Relaxed structures: SrBi2O6

In SrBi2O6, one Sr atom in 6 was replaced by Y or Ba. All runs used one cell of 54 atoms, in which the atoms and the lattice relaxed.

SrBi2O6 (P-31m), relaxed in r2SCAN+SOC:
{"group": "P-31m", "cell": {"a": 5.569, "c": 5.369}, "sites": [["Bi", "2d", "1/3", "2/3", 0.5], ["O", "6k", 0, 0.3707, 0.7172], ["Sr", "1a", 0, 0, 0]]}

Y substituting for Sr in SrBi2O6 (P-31m), 1 in 6, relaxed in r2SCAN:
{"group": "R-3m", "cell": {"a": 9.69, "c": 31.351}, "sites": [["Bi", "36i", 0, 0.3347, 0.7483], ["O", "18h", 0.0843, 0.5422, 0.7862], ["O", "18h", 0.0844, 0.5422, 0.2889], ["O", "18h", 0.0855, 0.5427, 0.4509], ["O", "18h", 0.0856, 0.5428, 0.9551], ["O", "18h", 0.087, 0.5435, 0.1184], ["O", "18h", 0.1042, 0.5521, 0.622], ["Sr", "3b", 0, 0, 0.5], ["Sr", "6c", 0, 0, 0.1668], ["Sr", "6c", 0, 0, 0.3334], ["Y", "3a", 0, 0, 0]]}

Y substituting for Sr in SrBi2O6 (P-31m), 1 in 6, relaxed in PBEsol:
{"group": "R-3m", "cell": {"a": 9.686, "c": 31.224}, "sites": [["Bi", "36i", 0, 0.3348, 0.7483], ["O", "18h", 0.0847, 0.5424, 0.7867], ["O", "18h", 0.0849, 0.5425, 0.2894], ["O", "18h", 0.0861, 0.543, 0.4514], ["O", "18h", 0.0862, 0.5431, 0.9555], ["O", "18h", 0.0877, 0.5439, 0.1189], ["O", "18h", 0.1052, 0.5526, 0.6224], ["Sr", "3b", 0, 0, 0.5], ["Sr", "6c", 0, 0, 0.1667], ["Sr", "6c", 0, 0, 0.3333], ["Y", "3a", 0, 0, 0]]}

Y substituting for Sr in SrBi2O6 (P-31m), 1 in 6, relaxed in r2SCAN+SOC:
{"group": "R-3m", "cell": {"a": 9.685, "c": 31.369}, "sites": [["Bi", "36i", 0, 0.3347, 0.2517], ["O", "18h", 0.0842, 0.5421, 0.7862], ["O", "18h", 0.0843, 0.5422, 0.289], ["O", "18h", 0.0854, 0.5427, 0.4509], ["O", "18h", 0.0855, 0.5427, 0.9551], ["O", "18h", 0.087, 0.5435, 0.1184], ["O", "18h", 0.1043, 0.5521, 0.622], ["Sr", "3b", 0, 0, 0.5], ["Sr", "6c", 0, 0, 0.1668], ["Sr", "6c", 0, 0, 0.3334], ["Y", "3a", 0, 0, 0]]}

Ba substituting for Sr in SrBi2O6 (P-31m), 1 in 6, relaxed in r2SCAN:
{"group": "R-3m", "cell": {"a": 9.663, "c": 32.616}, "sites": [["Ba", "3a", 0, 0, 0], ["Bi", "36i", 0.0002, 0.3341, 0.9155], ["O", "18h", 0.0782, 0.5391, 0.6182], ["O", "18h", 0.0856, 0.5428, 0.2849], ["O", "18h", 0.0858, 0.5429, 0.4538], ["O", "18h", 0.0862, 0.5431, 0.9515], ["O", "18h", 0.0865, 0.5433, 0.1202], ["O", "18h", 0.0876, 0.5438, 0.7863], ["Sr", "3b", 0, 0, 0.5], ["Sr", "6c", 0, 0, 0.1667], ["Sr", "6c", 0, 0, 0.3332]]}

Ba substituting for Sr in SrBi2O6 (P-31m), 1 in 6, relaxed in PBEsol:
{"group": "R-3m", "cell": {"a": 9.663, "c": 32.439}, "sites": [["Ba", "3a", 0, 0, 0], ["Bi", "36i", 0.0002, 0.3341, 0.9156], ["O", "18h", 0.079, 0.5395, 0.6188], ["O", "18h", 0.0864, 0.5432, 0.2854], ["O", "18h", 0.0864, 0.5432, 0.4542], ["O", "18h", 0.0868, 0.5434, 0.952], ["O", "18h", 0.087, 0.5435, 0.1207], ["O", "18h", 0.0883, 0.5441, 0.7867], ["Sr", "3b", 0, 0, 0.5], ["Sr", "6c", 0, 0, 0.1667], ["Sr", "6c", 0, 0, 0.3332]]}

Ba substituting for Sr in SrBi2O6 (P-31m), 1 in 6, relaxed in r2SCAN+SOC:
{"group": "R-3m", "cell": {"a": 9.658, "c": 32.635}, "sites": [["Ba", "3a", 0, 0, 0], ["Bi", "36i", 0.0002, 0.3341, 0.9155], ["O", "18h", 0.078, 0.539, 0.6183], ["O", "18h", 0.0855, 0.5428, 0.285], ["O", "18h", 0.0857, 0.5429, 0.4538], ["O", "18h", 0.0861, 0.5431, 0.9515], ["O", "18h", 0.0864, 0.5432, 0.1203], ["O", "18h", 0.0876, 0.5438, 0.7863], ["Sr", "3b", 0, 0, 0.5], ["Sr", "6c", 0, 0, 0.1667], ["Sr", "6c", 0, 0, 0.3332]]}
